Relaxed structures: MgTiO3

Films of MgTiO3 with (001) faces were cut to different thicknesses. Each has the bulk's composition, and bare surfaces. Indices refer to the conventional cell of the ordered crystal (C2/m). The in-plane lattice was held at the bulk's, and all atoms relaxed.

The (001) surface of MgTiO3 (C2/m), 6.4 Å film, relaxed in r2SCAN (VASP):
10
Lattice="2.9485 0 0 -1.4743 5.5803 0 0 0 17.3853" pbc="T T F"
O 1.474 0.413 6.617
O 1.474 3.319 6.578
Mg 0 1.704 6.827
Ti 0 4.394 7.427
O 0 2.449 8.703
O 1.474 4.771 8.682
Ti 1.474 2.825 9.958
Mg 1.474 5.516 10.558
O 1.474 1.226 10.768
O 0 3.901 10.808

The (001) surface of MgTiO3 (C2/m), 6.4 Å film, relaxed in PBEsol (VASP):
10
Lattice="2.9371 0 0 -1.4686 5.583 0 0 0 17.3853" pbc="T T F"
O 1.469 0.391 6.606
O 1.469 3.307 6.583
Mg 0 1.69 6.837
Ti 0 4.383 7.424
O 0 2.451 8.712
O 1.469 4.772 8.674
Ti 1.469 2.84 9.961
Mg 1.469 5.533 10.548
O 1.469 1.248 10.779
O 0 3.916 10.802

The (001) surface of MgTiO3 (C2/m), 12.7 Å film, relaxed in r2SCAN (VASP):
20
Lattice="2.9485 0 0 -1.4743 5.5803 0 0 0 23.7377" pbc="T T F"
O 1.474 3.288 6.579
O 1.474 0.365 6.665
Mg 0 1.666 6.778
Ti 0 4.343 7.481
O 0 2.383 8.647
O 1.474 4.641 8.761
Ti 1.474 2.648 9.875
O 1.474 1.04 10.575
Mg 1.474 5.333 10.746
O 0 3.648 10.906
O 1.474 5.21 12.831
Mg 0 3.525 12.992
O 1.474 2.238 13.162
Ti 1.474 0.63 13.862
O 0 4.217 14.977
O 0 0.894 15.09
Ti 1.474 4.515 16.257
Mg 0 1.612 16.959
O 1.474 2.913 17.072
O 0 5.57 17.159

The (001) surface of MgTiO3 (C2/m), 12.7 Å film, relaxed in PBEsol (VASP):
20
Lattice="2.9371 0 0 -1.4686 5.583 0 0 0 23.7377" pbc="T T F"
O 1.469 3.282 6.58
O 1.469 0.347 6.652
Mg 0 1.658 6.78
Ti 0 4.336 7.477
O 0 2.389 8.651
O 1.469 4.645 8.752
Ti 1.469 2.66 9.872
O 1.469 1.058 10.577
Mg 1.469 5.34 10.745
O 0 3.66 10.899
O 1.469 5.202 12.838
Mg 0 3.523 12.993
O 1.469 2.221 13.16
Ti 1.469 0.619 13.866
O 0 4.218 14.986
O 0 0.89 15.087
Ti 1.469 4.526 16.26
Mg 0 1.621 16.958
O 1.469 2.932 17.086
O 0 5.58 17.157

The (001) surface of MgTiO3 (C2/m), 19.1 Å film, relaxed in r2SCAN (VASP):
30
Lattice="2.9485 0 0 -1.4743 5.5803 0 0 0 30.0901" pbc="T T F"
O 1.474 3.286 6.58
O 1.474 0.361 6.667
Mg 0 1.663 6.775
Ti 0 4.34 7.485
O 0 2.374 8.644
O 1.474 4.633 8.767
Ti 1.474 2.636 9.869
O 1.474 1.031 10.576
Mg 1.474 5.325 10.766
O 0 3.629 10.908
O 1.474 5.182 12.844
Mg 0 3.469 12.97
O 1.474 2.184 13.201
Ti 1.474 0.577 13.913
O 0 4.143 14.927
O 0 0.774 15.163
Ti 1.474 4.339 16.177
O 1.474 2.733 16.889
Mg 0 1.447 17.12
O 0 5.315 17.246
O 0 1.288 19.182
Mg 0 5.172 19.324
O 1.474 3.885 19.514
Ti 1.474 2.281 20.221
O 1.474 0.283 21.323
O 0 2.543 21.446
Ti 0 0.576 22.605
Mg 0 3.253 23.316
O 1.474 4.555 23.423
O 1.474 1.63 23.51

The (001) surface of MgTiO3 (C2/m), 19.1 Å film, relaxed in PBEsol (VASP):
30
Lattice="2.9371 0 0 -1.4686 5.583 0 0 0 30.0901" pbc="T T F"
O 1.469 0.365 6.649
O 1.469 3.301 6.576
Mg 0 1.677 6.769
Ti 0 4.354 7.477
O 0 2.397 8.641
O 1.469 4.655 8.754
Ti 1.469 2.664 9.86
O 1.469 1.066 10.573
Mg 1.469 5.347 10.763
O 0 3.657 10.895
O 1.469 5.183 12.848
Mg 0 3.475 12.962
O 1.469 2.174 13.197
Ti 1.469 0.574 13.916
O 0 4.145 14.93
O 0 0.774 15.16
Ti 1.469 4.344 16.174
O 1.469 2.745 16.893
Mg 0 1.444 17.128
O 0 5.318 17.242
O 0 1.262 19.195
Mg 0 5.154 19.327
O 1.469 3.853 19.517
Ti 1.469 2.255 20.23
O 1.469 0.264 21.336
O 0 2.522 21.449
Ti 0 0.564 22.613
Mg 0 3.242 23.321
O 1.469 4.554 23.441
O 1.469 1.618 23.514
